HfVNi6 (P-6m2)

HfVNi6 was built from HfZrNi6 (P-6m2; itself made from ZrNi3 by substitution) by replacing Zr by V.

PBEsol: plane-wave DFT (VASP), gave the structure
MACE-MPA-0: machine-learned potential, relaxed for itself

Computing times, on virtual CPUs of a shared server
Method | k-points | One run
PBEsol (VASP) | 9×9×9 | 3.9 min on 2 CPUs
MACE-MPA-0 | n/a | under 1 s on 1 CPU
One run is the wall time to compute the 8-atom cell from scratch, at fixed geometry with those k-points, plus any analysis of its bands, orbitals and charges, which differs between methods.

The density of states is a broadened average over interpolated bands, and can be 20% or more from the value at the Fermi level itself. The spins were started parallel, and another order may lie lower.

Property | PBEsol | MACE-MPA-0
Formation energy (eV/atom) | −0.365 | −0.343
Spin moment per atom (μB) | 0.07 | n/a
Volume per atom (Å³) | 11.60 | 12.07
Bulk modulus (GPa) | n/a | 191
Density of states at E_F (states/eV per atom) | 0.73 | n/a

It has no band gap in PBEsol, and the states at the Fermi level are mainly Ni d and V d.

At 0 K, MACE-MPA-0 finds no imaginary vibration in a supercell of 64 atoms.

data_HfVNi6
_symmetry_space_group_name_H-M 'P-6m2'
_symmetry_Int_Tables_number 187
_cell_length_a 5.067
_cell_length_b 5.067
_cell_length_c 4.173
_cell_angle_alpha 90
_cell_angle_beta 90
_cell_angle_gamma 120
loop_
_atom_site_label
_atom_site_fract_x
_atom_site_fract_y
_atom_site_fract_z
Ni1 0.1579 0.3159 0.5
Ni2 0.333 0.1665 0
V1 0.6667 0.3333 0.5
Hf1 0.3333 0.6667 0